Relaxed structures: TlPbGaF6

In TlPbGaF6, every F atom was replaced by H, Cl or Br. Each began in the structure of TlPbGaF6, and the atoms and the lattice relaxed within its symmetry.

TlPbGaF6 (P3), relaxed in r2SCAN (our DFT code):
{"group": "P3", "cell": {"a": 5.713, "c": 4.99}, "sites": [["F", "3d", 0.0079, 0.479, 0.2189], ["F", "3d", 0.1333, 0.7801, 0.6329], ["Ga", "1b", "1/3", "2/3", 0.4232], ["Pb", "1c", "2/3", "1/3", 0.5634], ["Tl", "1a", 0, 0, 0.0557]]}

TlPbGaF6 (P3), relaxed in LDA (GPAW) (doubtful: it relaxed to a cell whose proportions differ from the given one's by over 8%):
{"group": "P3", "cell": {"a": 5.637, "c": 4.543}, "sites": [["F", "3d", 0.125, 0.7779, 0.6412], ["F", "3d", 0.4761, 0.0037, 0.1925], ["Ga", "1b", "1/3", "2/3", 0.4068], ["Pb", "1c", "2/3", "1/3", 0.5979], ["Tl", "1a", 0, 0, 0.0918]]}

TlPbGaF6 (P3), relaxed in MS2 (GPAW):
{"group": "P3", "cell": {"a": 5.735, "c": 5.054}, "sites": [["F", "3d", 0.0068, 0.4697, 0.22], ["F", "3d", 0.1194, 0.7675, 0.6364], ["Ga", "1b", "1/3", "2/3", 0.4259], ["Pb", "1c", "2/3", "1/3", 0.5553], ["Tl", "1a", 0, 0, 0.0474]]}

TlPbGaF6 (P3), relaxed in HSE06 (our DFT code) (doubtful: it relaxed to a cell whose proportions differ from the given one's by over 8%):
{"group": "P3", "cell": {"a": 5.82, "c": 5.558}, "sites": [["F", "3d", 0.0212, 0.4585, 0.2485], ["F", "3d", 0.1128, 0.7468, 0.6281], ["Ga", "1b", "1/3", "2/3", 0.4377], ["Pb", "1c", "2/3", "1/3", 0.5283], ["Tl", "1a", 0, 0, 0.0019]]}

TlPbGaF6 (P3), relaxed in r2SCANh (our DFT code):
{"group": "P3", "cell": {"a": 5.704, "c": 5.033}, "sites": [["F", "3d", 0.0087, 0.479, 0.2226], ["F", "3d", 0.1338, 0.7798, 0.6319], ["Ga", "1b", "1/3", "2/3", 0.4247], ["Pb", "1c", "2/3", "1/3", 0.5599], ["Tl", "1a", 0, 0, 0.0499]]}

TlPbGaH6 (P3m1), unstable to distortion according to a learned potential, relaxed in PBEsol (our DFT code):
{"group": "P3m1", "cell": {"a": 5.488, "c": 4.521}, "sites": [["Ga", "1b", "1/3", "2/3", 0.4794], ["H", "3d", 0.0295, 0.5147, 0.2173], ["H", "3d", 0.1767, 0.3534, 0.6603], ["Pb", "1c", "2/3", "1/3", 0.4757], ["Tl", "1a", 0, 0, 0.0099]]}

TlPbGaH6 (P3m1), unstable to distortion according to a learned potential, relaxed in LDA (GPAW):
{"group": "P3m1", "cell": {"a": 5.44, "c": 4.383}, "sites": [["Ga", "1b", "1/3", "2/3", 0.478], ["H", "3d", 0.0257, 0.5129, 0.2076], ["H", "3d", 0.1737, 0.3475, 0.6697], ["Pb", "1c", "2/3", "1/3", 0.4761], ["Tl", "1a", 0, 0, 0.0117]]}

TlPbGaH6 (P3m1), unstable to distortion according to a learned potential, relaxed in MS2 (GPAW):
{"group": "P3m1", "cell": {"a": 5.509, "c": 4.63}, "sites": [["Ga", "1b", "1/3", "2/3", 0.4785], ["H", "3d", 0.0232, 0.5116, 0.2227], ["H", "3d", 0.1755, 0.351, 0.6568], ["Pb", "1c", "2/3", "1/3", 0.4767], ["Tl", "1a", 0, 0, 0.0041]]}

TlPbGaH6 (P3m1), unstable to distortion according to a learned potential, relaxed in HSE06 (our DFT code):
{"group": "P3m1", "cell": {"a": 5.568, "c": 4.917}, "sites": [["Ga", "1b", "1/3", "2/3", 0.4922], ["H", "3d", 0.0255, 0.5127, 0.2387], ["H", "3d", 0.1785, 0.3569, 0.6463], ["Pb", "1c", "2/3", "1/3", 0.4626], ["Tl", "1a", 0, 0, 0.9879]]}

TlPbGaH6 (P3m1), unstable to distortion according to a learned potential, relaxed in r2SCANh (our DFT code):
{"group": "P3m1", "cell": {"a": 5.556, "c": 4.728}, "sites": [["Ga", "1b", "1/3", "2/3", 0.4877], ["H", "3d", 0.0269, 0.5135, 0.2317], ["H", "3d", 0.1794, 0.3588, 0.651], ["Pb", "1c", "2/3", "1/3", 0.4654], ["Tl", "1a", 0, 0, 0.9963]]}

TlPbGaCl6 (P3), relaxed in PBEsol (our DFT code):
{"group": "P3", "cell": {"a": 6.776, "c": 5.915}, "sites": [["Cl", "3d", 0.0089, 0.4593, 0.194], ["Cl", "3d", 0.1009, 0.7624, 0.6482], ["Ga", "1b", "1/3", "2/3", 0.4414], ["Pb", "1c", "2/3", "1/3", 0.5205], ["Tl", "1a", 0, 0, 0.1093]]}

TlPbGaCl6 (P3), relaxed in LDA (GPAW):
{"group": "P3", "cell": {"a": 6.645, "c": 5.516}, "sites": [["Cl", "3d", 0.0004, 0.4625, 0.1742], ["Cl", "3d", 0.1067, 0.7767, 0.6506], ["Ga", "1b", "1/3", "2/3", 0.4287], ["Pb", "1c", "2/3", "1/3", 0.5377], ["Tl", "1a", 0, 0, 0.1571]]}

TlPbGaCl6 (P3), relaxed in MS2 (GPAW):
{"group": "P3", "cell": {"a": 6.839, "c": 6.099}, "sites": [["Cl", "3d", 0.0114, 0.455, 0.2038], ["Cl", "3d", 0.0978, 0.7545, 0.6491], ["Ga", "1b", "1/3", "2/3", 0.4437], ["Pb", "1c", "2/3", "1/3", 0.5165], ["Tl", "1a", 0, 0, 0.0788]]}

TlPbGaCl6 (P3), relaxed in r2SCANh (our DFT code):
{"group": "P3", "cell": {"a": 6.844, "c": 5.939}, "sites": [["Cl", "3d", 0.0091, 0.4653, 0.1938], ["Cl", "3d", 0.1093, 0.7687, 0.6453], ["Ga", "1b", "1/3", "2/3", 0.4421], ["Pb", "1c", "2/3", "1/3", 0.5167], ["Tl", "1a", 0, 0, 0.1217]]}

TlPbGaBr6 (P3), relaxed in PBEsol (our DFT code):
{"group": "P3", "cell": {"a": 7.167, "c": 6.506}, "sites": [["Br", "3d", 0.0143, 0.4346, 0.207], ["Br", "3d", 0.0811, 0.7366, 0.6596], ["Ga", "1b", "1/3", "2/3", 0.4499], ["Pb", "1c", "2/3", "1/3", 0.5049], ["Tl", "1a", 0, 0, 0.0433]]}

TlPbGaBr6 (P3), relaxed in MS2 (GPAW):
{"group": "P3", "cell": {"a": 7.246, "c": 6.706}, "sites": [["Br", "3d", 0.0181, 0.4284, 0.2162], ["Br", "3d", 0.0779, 0.7266, 0.6584], ["Ga", "1b", "1/3", "2/3", 0.4511], ["Pb", "1c", "2/3", "1/3", 0.4981], ["Tl", "1a", 0, 0, 0.0249]]}

TlPbGaBr6 (P3), relaxed in r2SCANh (our DFT code):
{"group": "P3", "cell": {"a": 7.252, "c": 6.417}, "sites": [["Br", "3d", 0.0118, 0.4483, 0.1997], ["Br", "3d", 0.0911, 0.7494, 0.6538], ["Ga", "1b", "1/3", "2/3", 0.4521], ["Pb", "1c", "2/3", "1/3", 0.5024], ["Tl", "1a", 0, 0, 0.0827]]}
